Relaxed structures: SrBiAs

Films of SrBiAs with (001) faces were cut to different thicknesses. Each has the bulk's composition, and bare surfaces. Indices refer to the conventional cell of the ordered crystal (C2/c). The in-plane lattice was held at the bulk's, and all atoms relaxed.

The (001) surface of SrBiAs (Cmcm), 4.3 Å film, relaxed in r2SCAN:
6
Lattice="9.5181 0.0431 0 -1.0971 4.3933 0 0 0 15.1626" pbc="T T F"
Bi 4.457 1.107 6.546
As -0.184 2.282 6.458
Sr 6.69 3.998 6.79
Sr 1.734 0.427 8.373
Bi 3.967 3.319 8.617
As 8.608 2.144 8.705

The (001) surface of SrBiAs (Cmcm), 4.3 Å film, relaxed in PBEsol:
6
Lattice="9.2798 -0.01 0 -1.0941 4.3813 0 0 0 15.1626" pbc="T T F"
As -0.104 2.296 6.483
Bi 4.291 1.066 6.556
Sr 6.533 3.953 6.68
Sr 1.655 0.408 8.483
Bi 3.897 3.295 8.606
As 8.292 2.065 8.679

The (001) surface of SrBiAs (Cmcm), 6.5 Å film, relaxed in r2SCAN:
9
Lattice="9.5181 0.0431 0 -1.0971 4.3933 0 0 0 17.3253" pbc="T T F"
Sr 6.831 4.031 6.394
Bi 4.541 1.125 6.451
As -0.039 2.315 6.677
Sr 1.768 0.433 8.663
As 8.156 2.028 8.663
Bi 4.225 3.38 8.663
As -0.039 2.315 10.648
Bi 4.541 1.125 10.874
Sr 6.831 4.031 10.931

The (001) surface of SrBiAs (Cmcm), 6.5 Å film, relaxed in PBEsol:
9
Lattice="9.2798 -0.01 0 -1.0941 4.3813 0 0 0 17.3253" pbc="T T F"
Sr 6.657 3.981 6.366
Bi 4.405 1.091 6.478
As -0.036 2.31 6.696
Sr 1.707 0.418 8.663
As 7.869 1.956 8.663
Bi 4.152 3.356 8.663
As -0.036 2.31 10.629
Bi 4.405 1.091 10.847
Sr 6.657 3.981 10.96

The (001) surface of SrBiAs (Cmcm), 8.7 Å film, relaxed in r2SCAN:
12
Lattice="9.5181 0.0431 0 -1.0971 4.3933 0 0 0 19.4879" pbc="T T F"
Bi 4.553 1.126 6.394
Sr 6.807 4.022 6.545
As -0.132 2.289 6.785
Bi 4.054 3.335 8.435
Sr 1.775 0.432 8.472
As 8.141 2.022 8.845
As 0.285 2.394 10.643
Sr 6.652 3.983 11.016
Bi 4.373 1.081 11.053
As 8.558 2.126 12.703
Sr 1.62 0.393 12.943
Bi 3.874 3.29 13.094

The (001) surface of SrBiAs (Cmcm), 8.7 Å film, relaxed in PBEsol:
12
Lattice="9.2798 -0.01 0 -1.0941 4.3813 0 0 0 19.4879" pbc="T T F"
Bi 4.438 1.097 6.464
Sr 6.637 3.973 6.543
As -0.101 2.291 6.798
Sr 1.705 0.414 8.517
Bi 3.952 3.303 8.49
As 7.89 1.959 8.837
As 0.301 2.391 10.651
Bi 4.24 1.047 10.998
Sr 6.486 3.936 10.97
As 8.292 2.059 12.69
Sr 1.554 0.377 12.945
Bi 3.753 3.253 13.024

The (001) surface of SrBiAs (Cmcm), 10.8 Å film, relaxed in r2SCAN:
15
Lattice="9.5181 0.0431 0 -1.0971 4.3933 0 0 0 21.6505" pbc="T T F"
Bi 4.728 1.166 6.362
Sr 6.847 4.029 6.58
As -0.046 2.308 6.843
Bi 3.802 3.269 8.459
Sr 1.779 0.43 8.569
As 8.197 2.033 8.874
Bi 4.601 1.135 10.825
As 0.254 2.383 10.825
Sr 6.642 3.978 10.825
As 8.197 2.033 12.777
Sr 1.779 0.43 13.081
Bi 3.802 3.269 13.192
As -0.046 2.308 14.807
Sr 6.847 4.029 15.07
Bi 4.728 1.166 15.289

The (001) surface of SrBiAs (Cmcm), 10.8 Å film, relaxed in PBEsol:
15
Lattice="9.2798 -0.01 0 -1.0941 4.3813 0 0 0 21.6505" pbc="T T F"
Bi 4.618 1.139 6.449
Sr 6.679 3.981 6.59
As -0.012 2.31 6.865
Bi 3.674 3.231 8.518
Sr 1.694 0.409 8.638
As 7.92 1.964 8.857
Bi 4.5 1.109 10.825
As 0.241 2.373 10.825
Sr 6.483 3.932 10.825
As 7.92 1.964 12.794
Sr 1.694 0.409 13.012
Bi 3.674 3.231 13.133
As -0.012 2.31 14.785
Sr 6.679 3.981 15.06
Bi 4.618 1.139 15.202
